Relaxed structures: Mg2Ge5ZnO8

Hydrostatic pressure was applied to Mg2Ge5ZnO8. The atoms and the lattice relaxed at each pressure.

Mg2Ge5ZnO8 (P4mm), unstable to distortion according to a learned potential, relaxed in r2SCAN+rVV10 (VASP) (doubtful: two programs disagree under rev-vdW-DF2):
{"group": "P4mm", "cell": {"a": 3.733, "c": 15.623}, "sites": [["Ge", "1a", 0, 0, 0.072], ["Ge", "1a", 0, 0, 0.8039], ["Ge", "1b", 0.5, 0.5, 0.2166], ["Ge", "1b", 0.5, 0.5, 0.6783], ["Ge", "1b", 0.5, 0.5, 0.9474], ["Mg", "1a", 0, 0, 0.3109], ["Mg", "1b", 0.5, 0.5, 0.4547], ["O", "2c", 0, 0.5, 0.0077], ["O", "2c", 0, 0.5, 0.2768], ["O", "2c", 0, 0.5, 0.4773], ["O", "2c", 0, 0.5, 0.7392], ["Zn", "1a", 0, 0, 0.5142]]}

Mg2Ge5ZnO8 (P4mm), unstable to distortion according to a learned potential, relaxed in LDA (GPAW):
{"group": "P4mm", "cell": {"a": 3.711, "c": 15.266}, "sites": [["Ge", "1a", 0, 0, 0.0717], ["Ge", "1a", 0, 0, 0.8064], ["Ge", "1b", 0.5, 0.5, 0.2129], ["Ge", "1b", 0.5, 0.5, 0.6797], ["Ge", "1b", 0.5, 0.5, 0.9458], ["Mg", "1a", 0, 0, 0.3085], ["Mg", "1b", 0.5, 0.5, 0.4553], ["O", "2c", 0, 0.5, 0.0073], ["O", "2c", 0, 0.5, 0.2745], ["O", "2c", 0, 0.5, 0.4798], ["O", "2c", 0, 0.5, 0.7413], ["Zn", "1a", 0, 0, 0.5139]]}

Mg2Ge5ZnO8 (P4mm), at 0.5 GPa, relaxed in r2SCAN+rVV10 (VASP):
{"group": "P4mm", "cell": {"a": 3.727, "c": 15.449}, "sites": [["Ge", "1a", 0, 0, 0.0724], ["Ge", "1a", 0, 0, 0.8036], ["Ge", "1b", 0.5, 0.5, 0.2166], ["Ge", "1b", 0.5, 0.5, 0.6766], ["Ge", "1b", 0.5, 0.5, 0.9464], ["Mg", "1a", 0, 0, 0.3126], ["Mg", "1b", 0.5, 0.5, 0.4544], ["O", "2c", 0, 0.5, 0.0073], ["O", "2c", 0, 0.5, 0.2774], ["O", "2c", 0, 0.5, 0.4778], ["O", "2c", 0, 0.5, 0.7381], ["Zn", "1a", 0, 0, 0.5161]]}

Mg2Ge5ZnO8 (P4mm), at 0.5 GPa, relaxed in rev-vdW-DF2 (VASP):
{"group": "P4mm", "cell": {"a": 3.779, "c": 15.642}, "sites": [["Ge", "1a", 0, 0, 0.0717], ["Ge", "1a", 0, 0, 0.8028], ["Ge", "1b", 0.5, 0.5, 0.2166], ["Ge", "1b", 0.5, 0.5, 0.6769], ["Ge", "1b", 0.5, 0.5, 0.9464], ["Mg", "1a", 0, 0, 0.3106], ["Mg", "1b", 0.5, 0.5, 0.4554], ["O", "2c", 0, 0.5, 0.0077], ["O", "2c", 0, 0.5, 0.2777], ["O", "2c", 0, 0.5, 0.4786], ["O", "2c", 0, 0.5, 0.7383], ["Zn", "1a", 0, 0, 0.515]]}

Mg2Ge5ZnO8 (P4mm), at 1 GPa, relaxed in r2SCAN+rVV10 (VASP):
{"group": "P4mm", "cell": {"a": 3.721, "c": 15.326}, "sites": [["Ge", "1a", 0, 0, 0.0732], ["Ge", "1a", 0, 0, 0.804], ["Ge", "1b", 0.5, 0.5, 0.2163], ["Ge", "1b", 0.5, 0.5, 0.6759], ["Ge", "1b", 0.5, 0.5, 0.9461], ["Mg", "1a", 0, 0, 0.3136], ["Mg", "1b", 0.5, 0.5, 0.4533], ["O", "2c", 0, 0.5, 0.0075], ["O", "2c", 0, 0.5, 0.2776], ["O", "2c", 0, 0.5, 0.4775], ["O", "2c", 0, 0.5, 0.7379], ["Zn", "1a", 0, 0, 0.5166]]}

Mg2Ge5ZnO8 (P4mm), at 1 GPa, relaxed in rev-vdW-DF2 (VASP):
{"group": "P4mm", "cell": {"a": 3.772, "c": 15.459}, "sites": [["Ge", "1a", 0, 0, 0.0723], ["Ge", "1a", 0, 0, 0.8029], ["Ge", "1b", 0.5, 0.5, 0.2162], ["Ge", "1b", 0.5, 0.5, 0.6754], ["Ge", "1b", 0.5, 0.5, 0.9455], ["Mg", "1a", 0, 0, 0.312], ["Mg", "1b", 0.5, 0.5, 0.4548], ["O", "2c", 0, 0.5, 0.0074], ["O", "2c", 0, 0.5, 0.2781], ["O", "2c", 0, 0.5, 0.479], ["O", "2c", 0, 0.5, 0.7376], ["Zn", "1a", 0, 0, 0.5166]]}

Mg2Ge5ZnO8 (P4mm), at 1.5 GPa, relaxed in r2SCAN+rVV10 (VASP):
{"group": "P4mm", "cell": {"a": 3.715, "c": 15.183}, "sites": [["Ge", "1a", 0, 0, 0.0733], ["Ge", "1a", 0, 0, 0.8043], ["Ge", "1b", 0.5, 0.5, 0.2157], ["Ge", "1b", 0.5, 0.5, 0.6751], ["Ge", "1b", 0.5, 0.5, 0.9451], ["Mg", "1a", 0, 0, 0.3146], ["Mg", "1b", 0.5, 0.5, 0.4532], ["O", "2c", 0, 0.5, 0.0069], ["O", "2c", 0, 0.5, 0.2777], ["O", "2c", 0, 0.5, 0.478], ["O", "2c", 0, 0.5, 0.7374], ["Zn", "1a", 0, 0, 0.5184]]}

Mg2Ge5ZnO8 (P4mm), at 1.5 GPa, relaxed in rev-vdW-DF2 (VASP):
{"group": "P4mm", "cell": {"a": 3.765, "c": 15.303}, "sites": [["Ge", "1a", 0, 0, 0.0728], ["Ge", "1a", 0, 0, 0.8032], ["Ge", "1b", 0.5, 0.5, 0.2158], ["Ge", "1b", 0.5, 0.5, 0.6744], ["Ge", "1b", 0.5, 0.5, 0.9447], ["Mg", "1a", 0, 0, 0.313], ["Mg", "1b", 0.5, 0.5, 0.4543], ["O", "2c", 0, 0.5, 0.0072], ["O", "2c", 0, 0.5, 0.2784], ["O", "2c", 0, 0.5, 0.4792], ["O", "2c", 0, 0.5, 0.7371], ["Zn", "1a", 0, 0, 0.5179]]}

Mg2Ge5ZnO8 (P4mm), at 2 GPa, relaxed in r2SCAN+rVV10 (VASP):
{"group": "P4mm", "cell": {"a": 3.71, "c": 15.075}, "sites": [["Ge", "1a", 0, 0, 0.0738], ["Ge", "1a", 0, 0, 0.8047], ["Ge", "1b", 0.5, 0.5, 0.2154], ["Ge", "1b", 0.5, 0.5, 0.6745], ["Ge", "1b", 0.5, 0.5, 0.9446], ["Mg", "1a", 0, 0, 0.3155], ["Mg", "1b", 0.5, 0.5, 0.4524], ["O", "2c", 0, 0.5, 0.0068], ["O", "2c", 0, 0.5, 0.2779], ["O", "2c", 0, 0.5, 0.4779], ["O", "2c", 0, 0.5, 0.7373], ["Zn", "1a", 0, 0, 0.5192]]}

Mg2Ge5ZnO8 (P4mm), at 2 GPa, relaxed in rev-vdW-DF2 (VASP):
{"group": "P4mm", "cell": {"a": 3.759, "c": 15.161}, "sites": [["Ge", "1a", 0, 0, 0.0734], ["Ge", "1a", 0, 0, 0.8036], ["Ge", "1b", 0.5, 0.5, 0.2152], ["Ge", "1b", 0.5, 0.5, 0.6737], ["Ge", "1b", 0.5, 0.5, 0.9441], ["Mg", "1a", 0, 0, 0.3139], ["Mg", "1b", 0.5, 0.5, 0.4536], ["O", "2c", 0, 0.5, 0.0071], ["O", "2c", 0, 0.5, 0.2784], ["O", "2c", 0, 0.5, 0.4793], ["O", "2c", 0, 0.5, 0.7369], ["Zn", "1a", 0, 0, 0.5191]]}

Mg2Ge5ZnO8 (P4mm), at 2 GPa, relaxed in LDA (GPAW):
{"group": "P4mm", "cell": {"a": 3.687, "c": 14.716}, "sites": [["Ge", "1a", 0, 0, 0.0739], ["Ge", "1a", 0, 0, 0.8064], ["Ge", "1b", 0.5, 0.5, 0.2124], ["Ge", "1b", 0.5, 0.5, 0.6745], ["Ge", "1b", 0.5, 0.5, 0.9429], ["Mg", "1a", 0, 0, 0.3144], ["Mg", "1b", 0.5, 0.5, 0.4526], ["O", "2c", 0, 0.5, 0.0066], ["O", "2c", 0, 0.5, 0.2764], ["O", "2c", 0, 0.5, 0.4803], ["O", "2c", 0, 0.5, 0.7385], ["Zn", "1a", 0, 0, 0.5193]]}
